Magnetic moments of Rb3CoSi4 (Pmmn)

The starting structure is that of Rb3AuGe4 (Pmmn), with Au replaced by Co, and Ge replaced by Si.

VASP relaxed the atoms and the lattice in PBE, with PBE PAW potentials (Si, Co, Rb_sv), a 520 eV cutoff, Gaussian smearing of 0.1 eV and 4×2×5 k-points along the computed cell's own vectors. The spins are collinear and spin–orbit coupling is left out, so no moment has an orbital part. An atom's moment is the part within a sphere round it, so the atoms' moments needn't add up to the cell's. In a test, such moments on V to Ni lay typically 0.2 to 0.4 μB from measured ordered moments. In a test, a search of spin orders like the one below ended with antiparallel spins for three in four known antiferromagnets, and with parallel ones for seven in eight ferromagnets.

Computing times, on virtual CPUs of a shared server
Method | k-points | Work | Runs | Total CPU time
PBE (VASP) | 4×2×5 | 1 cell of 16 atoms, relaxed | 5 | 1.8 h
A total includes any relaxation, mostly from another method's geometry, and further runs for band edges, spin states, other properties or references, whose cells and meshes can differ.

The PBE formation energy is against the pure elements, each relaxed by the same method, and has no fitted corrections. In a test on known compounds, such values lay typically 0.05 eV per atom from measured enthalpies, and over 0.18 in one case of ten.

The crystal is orthorhombic, Pmmn (No. 59, origin choice 1), with a = 6.956 Å, b = 12.812 Å, c = 5.621 Å. These and the sites are of the conventional cell, and the computed one has 16 atoms.

Element | Site | Position | Spin moment in PBE (μB)
Si | 4e | 0, 0.4025, 0.6486 | 0.02
Si | 4f | 0.3217, 0, 0.0426 | 0.02
Co | 2b | 0, 1/2, 0.3039 | 1.04
Rb | 2a | 0, 0, 0.5583 | 0.00
Rb | 4e | 0, 0.2330, 0.1559 | 0.00

Property | Method and value
Net spin moment of the 16-atom cell | PBE gives 2.68 μB
Formation energy | PBE gives 0.059 eV/atom
Volume | PBE gives 31.31 Å³ per atom

In PBE the state given has parallel spins, and no gap or one of under 0.1 eV. Its spins started with sizes of 2.5 μB on Co. The crystal was first relaxed from a start with parallel spins, and one other pattern of signs was then tried at that geometry. The first state is the one given. The other had antiparallel spins that cancel, and lay 4 meV per atom of Co above it. So small a difference leaves the true order open. The relaxation kept the symmetry of the atoms and their starting spins. Any distortions of under 0.02 Å were then averaged out.

As the formation energy is positive, the crystal is unstable against its elements in this method.